Crystal record: Cd2PbGeAs4 (I-4)

Cd2PbGeAs4 was built from CdSiAs2 (I-42d) by replacing 50% of the Si by Ge in an ordered pattern, then replacing Si by Pb.

How was it computed?
VASP relaxed the cell in r2SCAN, with PBE PAW potentials (Ge_d, As, Cd, Pb_d), a 500 eV cutoff, Gaussian smearing of 0.02 eV. A copy was also relaxed with PBEsol (VASP) and the machine-learned potential PET-OMat-S.

Computing times, on virtual CPUs of a shared Intel Xeon server
Method | k-points | One run
r2SCAN (VASP) | 6×6×6 | not given
r2SCAN (GPAW) | 6×6×6 | 14 min on 8 CPUs
PBEsol (VASP) | 6×6×6 | not given
mBJ (VASP) | 6×6×6 | not given
PET-OMat-S | n/a | under 1 s on 1 CPU
One run is the wall time to compute the 8-atom cell from scratch, at fixed geometry with those k-points, plus any analysis of its bands, orbitals and charges, which differs between methods.

Where are the atoms?
data_Cd2PbGeAs4
_symmetry_space_group_name_H-M 'I-4'
_symmetry_Int_Tables_number 82
_cell_length_a 6.094
_cell_length_b 6.094
_cell_length_c 11.901
_cell_angle_alpha 90
_cell_angle_beta 90
_cell_angle_gamma 90
loop_
_atom_site_label
_atom_site_fract_x
_atom_site_fract_y
_atom_site_fract_z
Ge1 0.5 0 0.25
Pb1 0 0 0.5
As1 0.2604 0.229 0.1336
Cd1 0 0.5 0.25
Cd2 0 0 0

Cd has 4 As at 2.64 to 2.68 Å; Ge has 4 As at 2.45 Å.

What does the calculation predict?
Method | Formation energy (eV/atom) | Volume per atom (Å³) | Bulk modulus (GPa) | Highest TO phonon at Γ (cm⁻¹)
r2SCAN | −0.108 | 27.63 | n/a | n/a
PBEsol | 0.015 | 27.25 | n/a | n/a
PET-OMat-S | −0.024 | 28.76 | 45 | 231

It has no band gap in r2SCAN.

What is known of its stability?
At 0 K, local-orbital WC in the program SIESTA finds no imaginary vibration at the zone centre.